Hf2OSe (R3m)

Hf2OSe was modelled from Hf2CSe (R3m) by replacing C by O.

How was it computed?
The geometry is from PBEsol (our DFT code, 420 eV cutoff) under symmetry constraints. Values from the hybrid HSE06 (our DFT code) follow a separate relaxation.

Computing times, on virtual CPUs of a shared AMD EPYC server
Method | k-points | One run
PBEsol (our DFT code) | 12×12×12 | 48 s on 1 CPU
r2SCAN (our DFT code) | 12×12×12 | 1.7 min on 1 CPU
TM (VASP) | 12×12×12 | not given
HSE06 (our DFT code) | 10×10×10 | 46 s on 8 CPUs
One run is the wall time to compute the 4-atom cell from scratch, at fixed geometry with those k-points, plus any analysis of its bands, orbitals and charges, which differs between methods.

A machine-learned potential finds that this structure, once disturbed, distorts and gains at least 131 meV per atom. The plasma energy is the unscreened one, from the bands' slopes on the Fermi surface, which was sampled on a fine grid of its own, and not on the k-mesh. It is not the plasmon's energy, which is shifted by transitions between bands. Among metals that have been measured, Drude fits to optical data mostly come within 10% of such values for simple and noble metals. They are up to about 40% lower for transition metals and their compounds, and lower still for strongly correlated ones. The mean over directions is a root mean square. Spin-orbit coupling can matter with Hf: in tests on metals with 5d elements, it lowered the plasma energy by 5% typically and 17% at most. The product ρλ of resistivity and mean free path follows from the Fermi surface alone, which was sampled on a fine grid of its own, and not on the k-mesh. It assumes one mean free path λ for all electrons, and gives neither ρ nor λ by itself. The smaller it is, the less resistivity a thin film's or wire's surfaces add. As a guide to real films it is rough: among metals that have been measured, fits to resistivity against thickness match it for some, and are larger for most, at times tenfold. The mean over directions is a harmonic one. Spin-orbit coupling can matter with Hf: in tests on W and Pt, it raised ρλ by 10 to 25%. HSE06 tends to make a metal's bands too wide and its moments too large, so a GGA is often nearer to measurement.

Where are the atoms?
The crystal is trigonal (R3m). Its primitive cell in fractional coordinates:
a, b, c = 3.262, 3.262, 6.786 Å; α, β, γ = 103.91°, 90°, 120°
O 0.6038 0.2077 0.8115
Se 0.7677 0.5354 0.3031
Hf 0.0042 0.0083 0.0125
Hf 0.1985 0.397 0.5955

What does the calculation predict?
Formation energy (eV/atom): PBEsol gives −1.608, HSE06 gives −1.549
Volume per atom (Å³): PBEsol gives 15.02, HSE06 gives 15.29
Drude plasma energy (mean over directions), in eV: PBEsol gives 4.91
Resistivity times mean free path, ρλ (mean over directions), in 10⁻¹⁶ Ω m²: PBEsol gives 12.7

It has no band gap in PBEsol, and the states at the Fermi level are mainly Hf d. It has none in HSE06 either.

What is known of its stability?
At 0 K, PBEsol finds no imaginary vibration at the zone centre, though the machine-learned potential MACE-MPA-0 finds it unstable, with imaginary vibration in a supercell of 16 atoms (down to 95i cm⁻¹).